Crystal record: Lu8O8H5F3 (R3m)

Lu8O8H5F3 was built from HoOF (R-3m) by replacing Ho by Lu, then replacing 62.5% of the F by H in an ordered pattern.

Method
HSE06: hybrid DFT (our DFT code), gave the structure
r2SCAN: meta-GGA DFT (our DFT code), relaxed for itself
DD-RSH-CAM+SOC: dielectric-dependent hybrid DFT (our DFT code), at the HSE06 geometry

Computing times, on virtual CPUs of a shared AMD EPYC server
Method | k-points | One run
HSE06 (our DFT code) | 4×4×4 | 73 s on 6 CPUs
HSE06 (VASP) | 2×2×2 | not given
r2SCAN (our DFT code) | 4×4×4 | 1.7 min on 1 CPU
MS0 (VASP) | 4×4×4 | not given
r2SCAN+rVV10 (our DFT code) | 4×4×4 | 42 s on 2 CPUs
DD-RSH-CAM+SOC (our DFT code) | 2×2×2 | 5.4 min on 4 CPUs
One run is the wall time to compute the 24-atom cell from scratch, at fixed geometry with those k-points, plus any analysis of its bands, orbitals and charges, which differs between methods. One run of DD-RSH-CAM+SOC (our DFT code) leaves out the run for its permittivity. Semilocal runs correct the energies, forces and stresses of HSE06 (VASP) for a coarse k-mesh, and a single run's time leaves them out.

DD-RSH-CAM is a range-separated dielectric-dependent hybrid on PBE, with full exact exchange at short range and a share 1/ε∞ at long range. Its range is here the published mean, and isn't fitted. By the cell's electronic permittivity in r2SCAN, 1/ε∞ is 25.2%.

Structure
data_Lu8O8H5F3
_symmetry_space_group_name_H-M 'R3m'
_symmetry_Int_Tables_number 160
_cell_length_a 7.413
_cell_length_b 7.413
_cell_length_c 18.388
_cell_angle_alpha 90
_cell_angle_beta 90
_cell_angle_gamma 120
loop_
_atom_site_label
_atom_site_fract_x
_atom_site_fract_y
_atom_site_fract_z
O1 0.3322 0.1661 0.047
O2 0 0 0.3811
O3 0.3332 0.1666 0.2867
O4 0 0 0.6207
H1 0.5042 0.0084 0.131
H2 0 0 0.13
F1 0.1671 0.3342 0.2004
H3 0 0 0.8699
Lu1 0.501 0.0021 0.2577
Lu2 0 0 0.2581
Lu3 0.1659 0.3318 0.076
Lu4 0 0 0.7437

Stability
At 0 K, PBEsol in our DFT code finds no imaginary vibration at the zone centre. Its HSE06 energy of mixing from LuOF and LuOH in the R-3m structure is +11 meV/atom.

Properties
Property | HSE06 | r2SCAN | DD-RSH-CAM+SOC
Band gap (eV) | 5.13 | 4.20 | 6.37
Formation energy (eV/atom) | −2.944 | −3.076 | n/a
Volume per atom (Å³) | 12.15 | 12.01 | n/a
Harmonic-mean electron mass (m_e) | 2.379 | 1.960 | n/a
Harmonic-mean hole mass (m_e) | 2.02 | 2.25 | n/a

In HSE06 the gap is nearly direct in this ordered cell; the valence edge is mainly H s and O p.